Relaxed structures: Ti3IrRhIn3

One point defect at a time was put into Ti3IrRhIn3: Ti vacancy; Rh-on-In antisite. The perfect cell has 24 atoms. Its lattice was held, and the atoms relaxed.

Ti3IrRhIn3 (P-6), relaxed in PBEsol:
{"group": "P-6", "cell": {"a": 7.278, "c": 3.007}, "sites": [["In", "3j", 0.4285, 0.0985, 0], ["Ir", "1c", "1/3", "2/3", 0], ["Rh", "1a", 0, 0, 0], ["Ti", "3k", 0.0838, 0.7486, 0.5]]}

A neutral Ti vacancy in Ti3IrRhIn3 (P-6), 24-atom cell, relaxed in r2SCAN:
23
Lattice="3.6584 -6.3365 0 -7.3167 0 0 0 0 -9.1202" pbc="T T T"
In -0.889 -2.631 -7.673
Rh -3.6 -6.331 -7.58
In -0.832 -5.723 -7.621
In 1.713 -4.309 -7.628
Ir -3.686 -2.158 -7.571
Ti -3.094 -4.21 -6.091
Ti -5.748 -1.555 -6.092
Ti -2.162 -0.551 -6.133
In -0.895 -5.69 -4.56
In 1.716 -4.239 -4.56
In -0.845 -2.706 -4.56
Ir -3.645 -2.104 -4.56
Rh -0.017 -0.008 -4.56
Ti -3.094 -4.21 -3.03
Ti -5.748 -1.555 -3.029
Ti -2.162 -0.551 -2.987
Rh -3.6 -6.331 -1.54
In -0.832 -5.723 -1.5
In 1.713 -4.309 -1.492
Ir -3.686 -2.158 -1.549
In -0.889 -2.631 -1.447
Ti -3.057 -4.218 0
Ti -5.736 -1.605 0

A neutral Ti vacancy in Ti3IrRhIn3 (P-6), 24-atom cell, relaxed in PBEsol:
23
Lattice="3.6392 -6.3032 0 -7.2783 0 0 0 0 -9.0221" pbc="T T T"
In -0.886 -2.618 -7.586
Rh -3.586 -6.296 -7.503
In -0.829 -5.696 -7.54
In 1.708 -4.283 -7.547
Ir -3.667 -2.142 -7.498
Ti -2.151 -0.537 -6.067
Ti -3.06 -4.186 -6.026
Ti -5.73 -1.56 -6.026
In -0.889 -5.666 -4.511
In 1.712 -4.217 -4.511
In -0.842 -2.693 -4.511
Ir -3.628 -2.093 -4.511
Rh -0.015 -0.006 -4.511
Ti -3.06 -4.186 -2.997
Ti -5.73 -1.56 -2.996
Ti -2.151 -0.537 -2.955
Rh -3.586 -6.296 -1.519
In -0.829 -5.696 -1.482
In 1.708 -4.283 -1.475
Ir -3.667 -2.142 -1.524
In -0.886 -2.618 -1.436
Ti -3.024 -4.197 0
Ti -5.727 -1.6 0

A neutral Rh-on-In antisite in Ti3IrRhIn3 (P-6), 24-atom cell, relaxed in r2SCAN:
24
Lattice="3.6584 -6.3365 0 -7.3167 0 0 0 0 -9.1202" pbc="T T T"
In -0.816 -2.769 -7.75
In -0.872 -5.736 -7.604
In 1.745 -4.275 -7.602
Ir -3.649 -2.121 -7.598
Rh 0.003 -0.019 -7.592
Ti -3.048 -4.211 -6.08
Ti -5.767 -1.607 -6.08
Ti -2.106 -0.613 -6.08
In -0.872 -5.736 -4.556
In 1.745 -4.275 -4.559
Ir -3.649 -2.121 -4.563
Rh 0.003 -0.019 -4.569
In -0.816 -2.769 -4.41
Ti -3.052 -4.149 -3
Ti -5.835 -1.564 -2.994
Ti -2.082 -0.627 -2.991
Rh -3.671 -6.287 -1.52
In -0.897 -5.572 -1.52
In 1.608 -4.157 -1.52
Rh -0.88 -2.654 -1.52
Ir -3.684 -2.08 -1.52
Ti -3.052 -4.149 -0.04
Ti -5.835 -1.564 -0.046
Ti -2.082 -0.627 -0.049

A neutral Rh-on-In antisite in Ti3IrRhIn3 (P-6), 24-atom cell, relaxed in PBEsol:
24
Lattice="3.6392 -6.3032 0 -7.2783 0 0 0 0 -9.0221" pbc="T T T"
In -0.817 -2.748 -7.661
In -0.868 -5.708 -7.524
In 1.738 -4.249 -7.521
Ir -3.631 -2.11 -7.517
Rh 0.005 -0.018 -7.511
Ti -3.016 -4.189 -6.015
Ti -5.75 -1.608 -6.015
Ti -2.102 -0.593 -6.015
In -0.868 -5.708 -4.506
In 1.738 -4.249 -4.508
Ir -3.631 -2.11 -4.512
Rh 0.005 -0.018 -4.519
In -0.817 -2.748 -4.368
Ti -3.021 -4.137 -2.971
Ti -5.809 -1.569 -2.964
Ti -2.081 -0.602 -2.962
Rh -3.653 -6.26 -1.504
In -0.89 -5.551 -1.504
In 1.606 -4.137 -1.504
Rh -0.877 -2.641 -1.504
Ir -3.658 -2.072 -1.504
Ti -3.021 -4.137 -0.036
Ti -5.809 -1.569 -0.043
Ti -2.081 -0.602 -0.046
